Relaxed structures: AuFeCr2Te6

One point defect at a time was put into AuFeCr2Te6: Cr vacancy (7-fold site); Te vacancy (site 2 of 2). The perfect cell has 30 atoms. Its lattice was held, and the atoms relaxed.

AuFeCr2Te6 (R3), spin-polarized, relaxed in rVV10:
{"group": "R3", "cell": {"a": 6.982, "c": 18.374}, "sites": [["Au", "3a", 0, 0, 0.8479], ["Cr", "3a", 0, 0, 0.349], ["Cr", "3a", 0, 0, 0.6893], ["Fe", "3a", 0, 0, 0.0132], ["Te", "9b", 0.0082, 0.6469, 0.7615], ["Te", "9b", 0.0135, 0.3386, 0.272]]}

A neutral Cr vacancy (7-fold site) in AuFeCr2Te6 (R3), 30-atom cell, spin-polarized, relaxed in rVV10:
29
Lattice="-3.4909 6.0464 0 3.4909 6.0464 0 0 0 -18.3742" pbc="T T T"
Te -1.123 1.992 -17.231
Te 2.314 4.051 -17.227
Te -1.186 6 -17.228
Au 0.008 0.025 -14.453
Te 0.803 6.086 -14.088
Te -2.117 8.395 -14.094
Te 1.335 9.771 -14.093
Cr 0.006 4.05 -12.482
Fe 0.005 8.089 -12.512
Te -1.109 1.925 -11.237
Te -1.28 6.08 -11.239
Te -1.094 10.19 -11.223
Au 0.002 8.062 -9.556
Te 0.994 2.039 -7.968
Te -2.224 4.143 -7.968
Te 1.205 5.878 -7.969
Cr -0.009 8.048 -6.581
Fe -0.009 4.016 -6.476
Cr 3.479 6.036 -6.479
Te -1.178 6.085 -5.065
Te 2.274 8.019 -5.062
Te -1.125 10.042 -5.065
Au -0.002 4.019 -3.301
Te 1.278 6.159 -1.75
Te -2.271 7.883 -1.753
Te 0.995 10.094 -1.752
Cr 0.002 4.014 -0.361
Fe 0.004 12.077 -0.281
Cr 0 8.046 -0.245
